Relaxed structures: ScAlO3

A uniaxial stress strained ScAlO3 along [0001]. Positive strain is tensile. Indices refer to the conventional cell of the ordered crystal (R3c). The atoms and the rest of the lattice relaxed, so that the only stress is the imposed one.

ScAlO3 (R3c), relaxed in RPBE (SIESTA):
{"group": "R3c", "cell": {"a": 5.142, "c": 13.362}, "sites": [["Al", "6a", 0, 0, 0.351], ["O", "18b", 0.0613, 0.3475, 0.9218], ["Sc", "6a", 0, 0, 0.1337]]}

ScAlO3 (R3c), -1.2% uniaxial strain along [0001], relaxed in PBEsol (VASP):
{"group": "R3c", "cell": {"a": 5.081, "c": 12.984}, "sites": [["Al", "6a", 0, 0, 0.1489], ["O", "18b", 0.0147, 0.3963, 0.4112], ["Sc", "6a", 0, 0, 0.3677]]}

ScAlO3 (R3c), -1.2% uniaxial strain along [0001], relaxed in RPBE (SIESTA):
{"group": "R3c", "cell": {"a": 5.152, "c": 13.201}, "sites": [["Al", "6a", 0, 0, 0.3512], ["O", "18b", 0.0621, 0.3475, 0.9222], ["Sc", "6a", 0, 0, 0.1322]]}

ScAlO3 (R3c), -2.4% uniaxial strain along [0001], relaxed in PBEsol (VASP):
{"group": "R3c", "cell": {"a": 5.092, "c": 12.826}, "sites": [["Al", "6a", 0, 0, 0.1486], ["O", "18b", 0.0146, 0.3971, 0.4107], ["Sc", "6a", 0, 0, 0.3692]]}

ScAlO3 (R3c), -2.4% uniaxial strain along [0001], relaxed in RPBE (SIESTA):
{"group": "R3c", "cell": {"a": 5.162, "c": 13.041}, "sites": [["Al", "6a", 0, 0, 0.1487], ["O", "18b", 0.0141, 0.3962, 0.4107], ["Sc", "6a", 0, 0, 0.3694]]}

ScAlO3 (R3c), -3.6% uniaxial strain along [0001], relaxed in PBEsol (VASP):
{"group": "R3c", "cell": {"a": 5.103, "c": 12.668}, "sites": [["Al", "6a", 0, 0, 0.3516], ["O", "18b", 0.0644, 0.3478, 0.9231], ["Sc", "6a", 0, 0, 0.1291]]}

ScAlO3 (R3c), -3.6% uniaxial strain along [0001], relaxed in RPBE (SIESTA):
{"group": "R3c", "cell": {"a": 5.172, "c": 12.881}, "sites": [["Al", "6a", 0, 0, 0.3515], ["O", "18b", 0.0636, 0.3472, 0.9232], ["Sc", "6a", 0, 0, 0.129]]}

ScAlO3 (R3c), -3.6% uniaxial strain along [0001], other dimensions held, relaxed in PBEsol (VASP):
{"group": "R3c", "cell": {"a": 5.07, "c": 12.668}, "sites": [["Al", "6a", 0, 0, 0.1486], ["O", "18b", 0.0141, 0.3982, 0.4101], ["Sc", "6a", 0, 0, 0.3711]]}

ScAlO3 (R3c), -3.6% uniaxial strain along [0001], other dimensions held, relaxed in RPBE (SIESTA):
{"group": "R3c", "cell": {"a": 5.141, "c": 12.881}, "sites": [["Al", "6a", 0, 0, 0.3513], ["O", "18b", 0.0641, 0.3469, 0.9233], ["Sc", "6a", 0, 0, 0.1288]]}
